Relaxed structures: Li2PbGeS4

Biaxial strain was applied to Li2PbGeS4 in the (001) plane. Positive strain is tensile. Indices refer to the conventional cell of the ordered crystal (I-4). The atoms and the rest of the lattice relaxed, so that the only stress is the imposed one.

Li2PbGeS4 (I-4), relaxed in PBEsol (GPAW):
{"group": "I-4", "cell": {"a": 5.758, "c": 11.457}, "sites": [["Ge", "2b", 0, 0, 0.5], ["Li", "2a", 0, 0, 0], ["Li", "2c", 0, 0.5, 0.25], ["Pb", "2d", 0, 0.5, 0.75], ["S", "8g", 0.197, 0.2566, 0.3924]]}

Li2PbGeS4 (I-4), -1% biaxial strain in the (001) plane, relaxed in PBEsol (GPAW):
{"group": "I-4", "cell": {"a": 5.701, "c": 11.606}, "sites": [["Ge", "2b", 0, 0, 0.5], ["Li", "2a", 0, 0, 0], ["Li", "2c", 0, 0.5, 0.25], ["Pb", "2d", 0, 0.5, 0.75], ["S", "8g", 0.1978, 0.2578, 0.3926]]}

Li2PbGeS4 (I-4), -2% biaxial strain in the (001) plane, relaxed in PBEsol (GPAW):
{"group": "I-4", "cell": {"a": 5.644, "c": 11.753}, "sites": [["Ge", "2b", 0, 0, 0.5], ["Li", "2a", 0, 0, 0], ["Li", "2c", 0, 0.5, 0.25], ["Pb", "2d", 0, 0.5, 0.75], ["S", "8g", 0.1986, 0.2591, 0.3928]]}

Li2PbGeS4 (I-4), -3% biaxial strain in the (001) plane, relaxed in PBEsol (GPAW):
{"group": "I-4", "cell": {"a": 5.586, "c": 11.895}, "sites": [["Ge", "2b", 0, 0, 0.5], ["Li", "2a", 0, 0, 0], ["Li", "2c", 0, 0.5, 0.25], ["Pb", "2d", 0, 0.5, 0.75], ["S", "8g", 0.1995, 0.2603, 0.393]]}

Li2PbGeS4 (I-4), -3% biaxial strain in the (001) plane, other dimensions held, relaxed in PBEsol (GPAW):
{"group": "I-4", "cell": {"a": 5.586, "c": 11.455}, "sites": [["Ge", "2b", 0, 0, 0.5], ["Li", "2a", 0, 0, 0], ["Li", "2c", 0, 0.5, 0.25], ["Pb", "2d", 0, 0.5, 0.75], ["S", "8g", 0.1984, 0.2647, 0.3928]]}
